Relaxed structures: ZnV2O6

A uniaxial stress strained ZnV2O6 along [001]. Positive strain is tensile. The atoms and the rest of the lattice relaxed, so that the only stress is the imposed one.

ZnV2O6 (C2), +0.5% uniaxial strain along [001], relaxed in PBEsol (VASP):
{"group": "C2", "cell": {"a": 9.814, "b": 3.599, "c": 6.767, "beta": 96.65}, "sites": [["O", "4c", 0.081, 0.9934, 0.7716], ["O", "4c", 0.1437, 0.4966, 0.1284], ["O", "4c", 0.2415, 0.4952, 0.6035], ["V", "4c", 0.2322, 0.9959, 0.6833], ["Zn", "2a", 0, 0.83, 0]]}

ZnV2O6 (C2), +1% uniaxial strain along [001], relaxed in PBEsol (VASP):
{"group": "C2", "cell": {"a": 9.816, "b": 3.595, "c": 6.8, "beta": 96.41}, "sites": [["O", "4c", 0.0828, 0.9934, 0.7734], ["O", "4c", 0.1423, 0.4967, 0.1302], ["O", "4c", 0.2429, 0.4951, 0.6035], ["V", "4c", 0.2333, 0.9956, 0.6834], ["Zn", "2a", 0, 0.8305, 0]]}

ZnV2O6 (C2), +1.5% uniaxial strain along [001], relaxed in PBEsol (VASP):
{"group": "C2", "cell": {"a": 9.822, "b": 3.591, "c": 6.833, "beta": 96.14}, "sites": [["O", "4c", 0.0846, 0.9934, 0.7754], ["O", "4c", 0.141, 0.4969, 0.1323], ["O", "4c", 0.244, 0.4951, 0.6034], ["V", "4c", 0.2344, 0.9956, 0.6835], ["Zn", "2a", 0, 0.8301, 0]]}

ZnV2O6 (C2), +1.5% uniaxial strain along [001], other dimensions held, relaxed in PBEsol (VASP):
{"group": "C2", "cell": {"a": 9.79, "b": 3.599, "c": 6.838, "beta": 97.51}, "sites": [["O", "4c", 0.0848, 0.9912, 0.7741], ["O", "4c", 0.1384, 0.4942, 0.1319], ["O", "4c", 0.2416, 0.4924, 0.6025], ["V", "4c", 0.234, 0.9928, 0.6827], ["Zn", "2a", 0, 0.8507, 0]]}
